Crystal record: Ce6CoSn2 (P-62m)

Ce6CoSn2 was built from La6CoSn2 (P-62m) by replacing La by Ce.

How was it computed?
We optimised the atoms and lattice with plane-wave PBEsol in our DFT code, keeping the symmetry. We then ran AM05+SOC (VASP) on the result. For comparison we relaxed it with the machine-learned potential PET-OMat-S.

Computing times, on virtual CPUs of a shared AMD EPYC server
Method | k-points | One run
PBEsol (our DFT code) | 4×4×7 | 99 s on 2 CPUs
AM05+SOC (VASP) | 4×4×7 | not given
mBEEF (VASP) | 4×4×7 | not given
PET-OMat-S | n/a | under 1 s on 1 CPU
One run is the wall time to compute the 9-atom cell from scratch, at fixed geometry with those k-points, plus any analysis of its bands, orbitals and charges, which differs between methods.

The cell's proportions changed by 26% as it relaxed. PBEsol: This metal's shear constants change too much with the k-mesh or smearing to give. The density of states is a broadened average over interpolated bands, and can be 20% or more from the value at the Fermi level itself. The spins were started parallel, and another order may lie lower.

Where are the atoms?
Hexagonal, P-62m (No. 189), with a = 8.552 Å, c = 3.485 Å
Co 1a (0, 0, 0)
Sn 2d (1/3, 2/3, 1/2)
Ce 3f (0, 0.3870, 0), 3g (0, 0.7576, 1/2)

What is known of its stability?
At 0 K, PET-OMat-S finds a vibration that is very soft or unstable.

What does the calculation predict?
Formation energy (eV/atom): PBEsol gives −0.309, PET-OMat-S gives −0.347
Spin moment per atom (μB): PBEsol gives 0.12, AM05+SOC gives 0.06
Volume per atom (Å³): PBEsol gives 24.53, PET-OMat-S gives 26.57
Bulk modulus (GPa): PET-OMat-S gives 38
Density of states within 0.4 eV of E_F (states/eV per atom): PBEsol gives 3.79

It has no band gap in PBEsol, and the states at the Fermi level are mainly Ce f. With 6×6×9 k-points in place of 4×4×7, PBEsol converged to another spin state. PBEsol in the program GPAW has no result, as it didn't converge within the allowed steps. Local-orbital PBEsol in the program CP2K has no result, as it didn't converge within the allowed steps.